Monoclinic Sm2Fe4NiB4 from first principles

The starting structure is that of Pr2Ni5B4 (C2/m), with Pr replaced by Sm, and the Ni on one of its sites replaced by Fe.

Method
VASP relaxed the atoms and the lattice in PBE, with PBE PAW potentials (B, Fe_pv, Ni_pv, Sm_3), a 520 eV cutoff, Gaussian smearing of 0.1 eV and 6×6×5 k-points along the computed cell's own vectors. The spins are collinear and spin–orbit coupling is left out, so no moment has an orbital part. An atom's moment is the part within a sphere round it, so the atoms' moments needn't add up to the cell's. In a test, such moments on V to Ni lay typically 0.2 to 0.4 μB from measured ordered moments. In a test, a search of spin orders like the one below ended with antiparallel spins for three in four known antiferromagnets, and with parallel ones for seven in eight ferromagnets.

Computing times, on virtual CPUs of a shared server
Method | k-points | Work | Runs | Total CPU time
PBE (VASP) | 6×6×5 | 1 cell of 11 atoms, relaxed | 8 | 7.8 h
A total includes any relaxation, mostly from another method's geometry, and further runs for band edges, spin states, other properties or references, whose cells and meshes can differ.

The 4f electrons of Sm are frozen in the core, as in Sm³⁺, so no computed moment includes theirs. By Hund's rules the free ion has 0.71 μB, from spin and orbit together, and a crystal's field can lower that. The PBE formation energy is against the pure elements, each relaxed by the same method, and has no fitted corrections. In a test on known compounds, such values lay typically 0.05 eV per atom from measured enthalpies, and over 0.18 in one case of ten. It doesn't show whether the crystal is stable against other compounds.

Results
Property | Method and value
Net spin moment of the 11-atom cell, without the 4f electrons of Sm | PBE gives 6.03 μB
Formation energy | PBE gives −0.337 eV/atom
Volume | PBE gives 12.44 Å³ per atom

In PBE the state given has parallel spins, and no gap or one of under 0.1 eV. Its spins started with sizes of 3 μB on Fe and 1.5 μB on Ni. The crystal was first relaxed from a start with parallel spins, and two other patterns of signs were then tried at that geometry. The first state is the one given. The nearest other had antiparallel spins that cancel, and lay 15 meV per atom of Fe above it. An order that wasn't tried may lie lower. The relaxation kept the symmetry of the atoms and their starting spins. Any distortions of under 0.02 Å were then averaged out.

Structure
The crystal is monoclinic, C2/m (No. 12), with a = 9.923 Å, b = 4.925 Å, c = 6.979 Å, β = 126.6°. These and the sites are of the conventional cell, and the computed one has 11 atoms.

Element | Site | Position | Spin moment in PBE, without the 4f electrons of Sm (μB)
B | 4i | 0.7758, 0, 0.1750 | −0.05
B | 4i | 0.5942, 0, 0.1451 | −0.04
Fe | 8j | 0.4131, 0.2582, 0.1095 | 1.62
Ni | 2c | 0, 0, 1/2 | 0.23
Sm | 4i | 0.2837, 0, 0.3716 | −0.12